Relaxed structures: CuP2

One point defect at a time was put into CuP2: P vacancy (5-fold site); Cu interstitial. The perfect cell has 24 atoms. Its lattice was held, and the atoms relaxed.

A neutral P vacancy (5-fold site) in CuP2 (P21/c), 24-atom cell, relaxed in r2SCAN (VASP):
23
Lattice="2.8869 0 6.9279 -5.7652 4.7889 -0.0052 -5.7652 -4.7889 -0.0052" pbc="T T T"
Cu -0.739 0.408 0.21
Cu -6.804 0.225 0.581
P -3.706 2.941 0.553
P -3.577 -1.745 0.69
P -4.961 -3.249 1.438
P -4.914 1.342 1.442
P -8.115 -0.985 2.041
P -3.424 0.546 2.829
Cu -6.188 -2.081 2.947
P -9.414 0.578 2.889
Cu -6.074 2.41 3.075
P -4.934 -0.519 3.962
P 0.505 -0.514 3.982
Cu -2.581 2.331 4.022
Cu -2.53 -2.984 4.389
P -0.691 1.126 4.836
P -6.267 0.961 4.875
P -3.668 -1.355 5.54
P -3.902 3.472 5.53
Cu -7.559 -0.569 5.932
P -5.039 -2.908 6.335
Cu -1.796 -0.22 6.357
P -5.057 1.853 6.474

A neutral P vacancy (5-fold site) in CuP2 (P21/c), 24-atom cell, relaxed in PBE (Quantum ESPRESSO):
23
Lattice="2.9024 0 6.9625 -5.8046 4.8259 -0.0016 -5.8046 -4.8259 -0.0016" pbc="T T T"
Cu -0.72 0.421 0.185
Cu -6.855 0.207 0.592
P -3.745 2.964 0.551
P -3.595 -1.745 0.719
P -5.003 -3.266 1.452
P -4.95 1.338 1.451
P -8.178 -0.999 2.059
P -3.43 0.54 2.837
P -9.483 0.585 2.918
Cu -6.232 -2.097 2.974
Cu -6.112 2.419 3.091
P -4.966 -0.521 3.984
P 0.492 -0.518 3.997
Cu -2.623 2.359 4.04
Cu -2.561 -3.019 4.446
P -6.304 0.977 4.905
P -0.711 1.147 4.856
P -3.692 -1.357 5.583
P -3.945 3.509 5.567
Cu -7.602 -0.597 5.916
P -5.078 -2.93 6.372
Cu -1.796 -0.211 6.396
P -5.092 1.867 6.528

A neutral Cu interstitial in CuP2 (P21/c), 24-atom cell, relaxed in r2SCAN (VASP):
25
Lattice="2.8869 0 6.9279 -5.7652 4.7889 -0.0052 -5.7652 -4.7889 -0.0052" pbc="T T T"
P -3.702 -1.832 0.529
Cu -1.097 0.066 0.494
P -3.573 2.962 0.533
Cu -6.153 -1.506 0.822
Cu -6.945 0.738 1.028
P -4.983 -3.512 1.299
P -4.818 1.363 1.344
P -2.3 -1.096 2.048
P -8.013 -1.098 2.13
P -9.375 0.535 2.847
Cu -6.146 2.55 2.818
P -3.541 0.519 2.903
Cu -6.07 -2.377 3.052
Cu -2.494 -2.676 3.93
P -5.081 -0.591 4.002
P 0.646 -0.6 3.98
Cu -2.537 2.176 4
P -6.387 0.986 4.817
P -0.642 0.977 4.836
P -3.654 -1.471 5.442
P -3.744 3.41 5.5
P -4.969 -3.005 6.331
Cu -7.575 -0.261 6.327
P -5.041 1.858 6.332
Cu -1.916 -0.075 6.387

A neutral Cu interstitial in CuP2 (P21/c), 24-atom cell, relaxed in PBE (Quantum ESPRESSO):
25
Lattice="2.9024 0 6.9625 -5.8046 4.8259 -0.0016 -5.8046 -4.8259 -0.0016" pbc="T T T"
P -3.736 -1.84 0.524
Cu -1.11 0.047 0.499
P -3.596 2.991 0.537
Cu -6.206 -1.512 0.829
Cu -7.018 0.758 1.083
P -5.021 -3.547 1.293
P -4.846 1.362 1.343
P -2.316 -1.12 2.063
P -8.069 -1.114 2.163
Cu -6.173 2.556 2.837
P -9.442 0.542 2.866
P -3.559 0.523 2.924
Cu -6.097 -2.416 3.071
Cu -2.518 -2.687 3.947
P -5.125 -0.597 4.016
P 0.642 -0.607 3.998
Cu -2.558 2.196 4.034
P -6.437 1.003 4.839
P -0.649 0.99 4.864
P -3.675 -1.47 5.467
P -3.769 3.443 5.533
P -4.996 -3.029 6.374
Cu -7.624 -0.257 6.35
Cu -1.942 -0.061 6.411
P -5.074 1.869 6.372
